Relaxed structures: Mn3CoNi4

Biaxial strain was applied to Mn3CoNi4 in the (001) plane. Positive strain is tensile. The atoms and the rest of the lattice relaxed, so that the only stress is the imposed one.

Mn3CoNi4 (P4/mmm), -3% biaxial strain in the (001) plane, spin-polarized, relaxed in PBEsol (VASP):
{"group": "P4/mmm", "cell": {"a": 2.351, "c": 14.708}, "sites": [["Co", "1b", 0, 0, 0.5], ["Mn", "1a", 0, 0, 0], ["Mn", "2g", 0, 0, 0.2504], ["Ni", "2h", 0.5, 0.5, 0.1252], ["Ni", "2h", 0.5, 0.5, 0.3754]]}

Mn3CoNi4 (P4/mmm), -1.5% biaxial strain in the (001) plane, spin-polarized, relaxed in PBEsol (VASP):
{"group": "P4/mmm", "cell": {"a": 2.388, "c": 14.495}, "sites": [["Co", "1b", 0, 0, 0.5], ["Mn", "1a", 0, 0, 0], ["Mn", "2g", 0, 0, 0.2501], ["Ni", "2h", 0.5, 0.5, 0.1251], ["Ni", "2h", 0.5, 0.5, 0.3754]]}

Mn3CoNi4 (P4/mmm), +1.5% biaxial strain in the (001) plane, spin-polarized, relaxed in PBEsol (VASP):
{"group": "P4/mmm", "cell": {"a": 2.461, "c": 14.092}, "sites": [["Co", "1b", 0, 0, 0.5], ["Mn", "1a", 0, 0, 0], ["Mn", "2g", 0, 0, 0.2498], ["Ni", "2h", 0.5, 0.5, 0.1243], ["Ni", "2h", 0.5, 0.5, 0.3762]]}

Mn3CoNi4 (P4/mmm), +3% biaxial strain in the (001) plane, spin-polarized, relaxed in PBEsol (VASP):
{"group": "P4/mmm", "cell": {"a": 2.497, "c": 13.891}, "sites": [["Co", "1b", 0, 0, 0.5], ["Mn", "1a", 0, 0, 0], ["Mn", "2g", 0, 0, 0.2499], ["Ni", "2h", 0.5, 0.5, 0.1241], ["Ni", "2h", 0.5, 0.5, 0.3769]]}

Mn3CoNi4 (P4/mmm), +3% biaxial strain in the (001) plane, other dimensions held, spin-polarized, relaxed in PBEsol (VASP):
{"group": "P4/mmm", "cell": {"a": 2.497, "c": 14.28}, "sites": [["Co", "1b", 0, 0, 0.5], ["Mn", "1a", 0, 0, 0], ["Mn", "2g", 0, 0, 0.2497], ["Ni", "2h", 0.5, 0.5, 0.1237], ["Ni", "2h", 0.5, 0.5, 0.377]]}
